Relaxed structures: VO2

The outermost plane of V on both faces of a (001) film of VO2 was replaced by Ti, Mn or Nb. The film has 15 atoms in its cell. They relaxed, at the in-plane lattice that an earlier step gave it.

A (001) film of VO2, about 7 Å thick, spin-polarized, relaxed in PBE (Quantum ESPRESSO):
15
Lattice="4.5884 0 0 0 4.5884 0 0 0 18.6804" pbc="T T F"
O 1.263 1.263 6.51
O 3.326 3.326 6.51
V 0 0 6.844
V 2.294 2.294 7.746
O 3.623 0.965 7.968
O 0.965 3.623 7.968
V 0 0 9.34
O 1.387 1.387 9.34
O 3.201 3.201 9.34
O 3.623 0.965 10.713
O 0.965 3.623 10.713
V 2.294 2.294 10.934
V 0 0 11.836
O 1.263 1.263 12.17
O 3.326 3.326 12.17

A (001) film of VO2, about 7 Å thick, with Ti for the outermost V, spin-polarized, relaxed in PBE (Quantum ESPRESSO):
15
Lattice="4.5884 0 0 0 4.5884 0 0 0 18.6678" pbc="T T F"
O 1.338 1.338 6.471
O 3.25 3.25 6.471
Ti 0 0 6.68
V 2.294 2.294 7.721
O 3.655 0.934 7.913
O 0.934 3.655 7.913
V 0 0 9.334
O 1.397 1.397 9.334
O 3.191 3.191 9.334
O 3.655 0.934 10.755
O 0.934 3.655 10.755
V 2.294 2.294 10.947
Ti 0 0 11.988
O 1.338 1.338 12.197
O 3.25 3.25 12.197

A (001) film of VO2, about 7 Å thick, with Mn for the outermost V, spin-polarized, relaxed in PBE (Quantum ESPRESSO):
15
Lattice="4.5884 0 0 0 4.5884 0 0 0 18.6678" pbc="T T F"
Mn 0 0 6.619
O 1.342 1.342 6.552
O 3.247 3.247 6.552
V 2.294 2.294 7.694
O 3.647 0.941 7.979
O 0.941 3.647 7.979
V 0 0 9.334
O 1.378 1.378 9.334
O 3.21 3.21 9.334
O 3.647 0.941 10.689
O 0.941 3.647 10.689
V 2.294 2.294 10.974
Mn 0 0 12.049
O 1.342 1.342 12.116
O 3.247 3.247 12.116

A (001) film of VO2, about 7 Å thick, with Nb for the outermost V, spin-polarized, relaxed in PBE (Quantum ESPRESSO):
15
Lattice="4.5884 0 0 0 4.5884 0 0 0 18.6678" pbc="T T F"
O 1.327 1.327 6.359
O 3.261 3.261 6.359
Nb 0 0 6.703
V 2.294 2.294 7.776
O 3.609 0.98 7.966
O 0.98 3.609 7.966
V 0 0 9.334
O 1.378 1.378 9.334
O 3.211 3.211 9.334
O 3.609 0.98 10.702
O 0.98 3.609 10.702
V 2.294 2.294 10.892
Nb 0 0 11.965
O 1.327 1.327 12.308
O 3.261 3.261 12.308
